Relaxed structures: RhCu

In RhCu, every Rh atom was replaced by Ag, Ir or Pt. Each began in the structure of RhCu, and the atoms and the lattice relaxed within its symmetry.

RhCu (P4/nmm), relaxed in LDA (Quantum ESPRESSO):
{"group": "P4/nmm", "origin": 2, "cell": {"a": 2.648, "c": 6.956}, "sites": [["Cu", "2c", 0.25, 0.25, 0.3868], ["Rh", "2c", 0.25, 0.25, 0.8701]]}

RhCu (P4/nmm), relaxed in LAK (VASP):
{"group": "P4/nmm", "origin": 2, "cell": {"a": 2.735, "c": 7.227}, "sites": [["Cu", "2c", 0.25, 0.25, 0.3849], ["Rh", "2c", 0.25, 0.25, 0.8717]]}

RhCu (P4/nmm), relaxed in MS0 (VASP):
{"group": "P4/nmm", "origin": 2, "cell": {"a": 2.67, "c": 7.011}, "sites": [["Cu", "2c", 0.25, 0.25, 0.3871], ["Rh", "2c", 0.25, 0.25, 0.8707]]}

AgCu (P4/nmm), relaxed in r2SCAN (VASP):
{"group": "P4/nmm", "origin": 2, "cell": {"a": 2.803, "c": 7.343}, "sites": [["Ag", "2c", 0.25, 0.25, 0.8522], ["Cu", "2c", 0.25, 0.25, 0.3994]]}

AgCu (P4/nmm), relaxed in PBEsol (VASP):
{"group": "P4/nmm", "origin": 2, "cell": {"a": 2.776, "c": 7.284}, "sites": [["Ag", "2c", 0.25, 0.25, 0.8538], ["Cu", "2c", 0.25, 0.25, 0.3975]]}

AgCu (P4/nmm), relaxed in LDA (Quantum ESPRESSO):
{"group": "P4/nmm", "origin": 2, "cell": {"a": 2.746, "c": 7.158}, "sites": [["Ag", "2c", 0.25, 0.25, 0.8533], ["Cu", "2c", 0.25, 0.25, 0.3981]]}

AgCu (P4/nmm), relaxed in MS0 (VASP) (doubtful: it relaxed to a cell whose proportions differ from the given one's by over 8%):
{"group": "P4/nmm", "origin": 2, "cell": {"a": 2.863, "c": 6.872}, "sites": [["Ag", "2c", 0.25, 0.25, 0.8496], ["Cu", "2c", 0.25, 0.25, 0.4029]]}

IrCu (P4/nmm), relaxed in LDA (Quantum ESPRESSO):
{"group": "P4/nmm", "origin": 2, "cell": {"a": 2.693, "c": 6.878}, "sites": [["Cu", "2c", 0.25, 0.25, 0.3892], ["Ir", "2c", 0.25, 0.25, 0.8689]]}

IrCu (P4/nmm), relaxed in LAK (VASP):
{"group": "P4/nmm", "origin": 2, "cell": {"a": 2.746, "c": 7.177}, "sites": [["Cu", "2c", 0.25, 0.25, 0.3845], ["Ir", "2c", 0.25, 0.25, 0.8733]]}

IrCu (P4/nmm), relaxed in MS0 (VASP):
{"group": "P4/nmm", "origin": 2, "cell": {"a": 2.685, "c": 6.98}, "sites": [["Cu", "2c", 0.25, 0.25, 0.3868], ["Ir", "2c", 0.25, 0.25, 0.8714]]}

PtCu (P4/nmm), relaxed in r2SCAN (VASP):
{"group": "P4/nmm", "origin": 2, "cell": {"a": 2.758, "c": 7.07}, "sites": [["Cu", "2c", 0.25, 0.25, 0.3916], ["Pt", "2c", 0.25, 0.25, 0.8559]]}

PtCu (P4/nmm), relaxed in LDA (Quantum ESPRESSO):
{"group": "P4/nmm", "origin": 2, "cell": {"a": 2.721, "c": 6.931}, "sites": [["Cu", "2c", 0.25, 0.25, 0.3926], ["Pt", "2c", 0.25, 0.25, 0.8559]]}

PtCu (P4/nmm), relaxed in MS0 (VASP):
{"group": "P4/nmm", "origin": 2, "cell": {"a": 2.704, "c": 7.092}, "sites": [["Cu", "2c", 0.25, 0.25, 0.389], ["Pt", "2c", 0.25, 0.25, 0.8588]]}

AgCu (P4/nmm), held on the lattice of RhCu, relaxed in r2SCAN (VASP):
{"group": "P4/nmm", "origin": 2, "cell": {"a": 2.686, "c": 7.076}, "sites": [["Ag", "2c", 0.25, 0.25, 0.8539], ["Cu", "2c", 0.25, 0.25, 0.3975]]}

AgCu (P4/nmm), held on the lattice of RhCu, relaxed in PBEsol (VASP):
{"group": "P4/nmm", "origin": 2, "cell": {"a": 2.665, "c": 7.071}, "sites": [["Ag", "2c", 0.25, 0.25, 0.8551], ["Cu", "2c", 0.25, 0.25, 0.3961]]}

AgCu (P4/nmm), held on the lattice of RhCu, relaxed in LDA (Quantum ESPRESSO):
{"group": "P4/nmm", "origin": 2, "cell": {"a": 2.648, "c": 6.956}, "sites": [["Ag", "2c", 0.25, 0.25, 0.8544], ["Cu", "2c", 0.25, 0.25, 0.3969]]}

AgCu (P4/nmm), held on the lattice of RhCu, relaxed in MS0 (VASP):
{"group": "P4/nmm", "origin": 2, "cell": {"a": 2.67, "c": 7.011}, "sites": [["Ag", "2c", 0.25, 0.25, 0.8535], ["Cu", "2c", 0.25, 0.25, 0.398]]}
